Computed properties of Hf2Ru3Ni (R-3m)

This crystal was derived from Sc2Ru3Ni (R-3m) by replacing Sc by Hf.

How was it computed?
We optimised the atoms and lattice with plane-wave r2SCAN in our DFT code, keeping the symmetry. For comparison we relaxed it with PBEsol (our DFT code).

Computing times, on virtual CPUs of a shared AMD EPYC server
Method | k-points | One run
r2SCAN (our DFT code) | 9×9×9 | 45 s on 1 CPU
PBEsol (our DFT code) | 9×9×9 | 38 s on 1 CPU
LAK (VASP) | 9×9×9 | not given
HSE06 (our DFT code) | 7×7×7 | 48 s on 6 CPUs
One run is the wall time to compute the 6-atom cell from scratch, at fixed geometry with those k-points, plus any analysis of its bands, orbitals and charges, which differs between methods.

The properties listed below are for a state with no moment on Ni. The plasma energy is the unscreened one, from the bands' slopes on the Fermi surface, which was sampled on a fine grid of its own, and not on the k-mesh. It is not the plasmon's energy, which is shifted by transitions between bands. Among metals that have been measured, Drude fits to optical data mostly come within 10% of such values for simple and noble metals. They are up to about 40% lower for transition metals and their compounds, and lower still for strongly correlated ones. The mean over directions is a root mean square. Spin-orbit coupling can matter with Hf: in tests on metals with 5d elements, it lowered the plasma energy by 5% typically and 17% at most. The product ρλ of resistivity and mean free path follows from the Fermi surface alone, which was sampled on a fine grid of its own, and not on the k-mesh. It assumes one mean free path λ for all electrons, and gives neither ρ nor λ by itself. The smaller it is, the less resistivity a thin film's or wire's surfaces add. As a guide to real films it is rough: among metals that have been measured, fits to resistivity against thickness match it for some, and are larger for most, at times tenfold. The mean over directions is a harmonic one. Spin-orbit coupling can matter with Hf: in tests on W and Pt, it raised ρλ by 10 to 25%.

What does the calculation predict?
Method | Formation energy (eV/atom) | Volume per atom (Å³) | Drude plasma energy (mean over directions), in eV | Resistivity times mean free path, ρλ (mean over directions), in 10⁻¹⁶ Ω m²
r2SCAN | −0.404 | 15.46 | 3.48 | 10.5
PBEsol | −0.383 | 15.22 | 3.47 | 9.6

It has no band gap in r2SCAN, and the states at the Fermi level are mainly Ru d. It has none in HSE06 either.

What is known of its stability?
At 0 K, PBEsol finds an imaginary vibration in a supercell of 48 atoms, which may only come from too few k-points.

Where are the atoms?
The crystal is trigonal (R-3m). Its primitive cell in JSON:
{"lattice_angstrom": [[2.5698, 1.4837, 4.0544], [-2.5698, 1.4837, 4.0544], [0.0, -2.9673, 4.0544]], "species": ["Hf", "Hf", "Ni", "Ru", "Ru", "Ru"], "fractional": [[0.3749, 0.3749, 0.3749], [0.6251, 0.6251, 0.6251], [0.0, 0.0, 0.0], [0.0, 0.0, 0.5], [0.5, 0.0, 0.0], [0.0, 0.5, 0.0]]}